Crystal record: In3Ga4Sb6As (Cm)

In3Ga4Sb6As was modelled from In3Ga4P6As (Cm; itself made from GaP by substitution) by replacing P by Sb.

We optimised the atoms and lattice with plane-wave r2SCAN in VASP, keeping the symmetry. We then ran the hybrid HSE06 (VASP) on the result. For comparison we relaxed it with PBEsol (VASP).

Computing times, on virtual CPUs of a shared Intel Xeon server
Method | k-points | One run
r2SCAN (VASP) | 6×6×3 | 3.6 min on 12 CPUs
PBEsol (VASP) | 6×6×3 | 3.2 min on 8 CPUs
HSE06 (VASP) | 3×3×2 | 14 min on 16 CPUs
One run is the wall time to compute the 14-atom cell from scratch, at fixed geometry with those k-points, plus any analysis of its bands, orbitals and charges, which differs between methods.

Spin-orbit coupling is left out of the properties listed below, though the crystal holds Sb.

The crystal is monoclinic (Cm). Its primitive cell in extended XYZ format, in Å:
14
Lattice="-4.4204 0 0 2.2102 3.6132 -8.9186 0 -10.8207 -0.0087" pbc="T T T"
Sb -2.21 -8.263 -3.999
Sb 0 2.881 -7.743
Sb -2.21 -0.961 -6.165
Sb -2.21 -4.298 -1.311
Sb 0 -4.628 -4.887
Sb 0 -8.202 -0.115
Ga 0 -0.039 -0.183
Ga -2.21 -0.105 -3.654
Ga 0 -3.384 -2.505
Ga 0 -7.283 -5.156
As 0 -0.877 -2.542
In 0 0.083 -7.519
In -2.21 -3.762 -6.354
In -2.21 -7.115 -1.433

In has 4 Sb at 2.79 to 2.82 Å.

Property | Method and value
Band gap (eV) | r2SCAN gives 0.00, HSE06 gives 0.24, PBEsol gives 0.00
Formation energy (eV/atom) | r2SCAN gives −0.229, PBEsol gives −0.096
Volume per atom (Å³) | r2SCAN gives 30.48, PBEsol gives 30.08

It has no band gap in r2SCAN.

At 0 K, the machine-learned potential PET-OMat-S finds no imaginary vibration in a supercell of 56 atoms.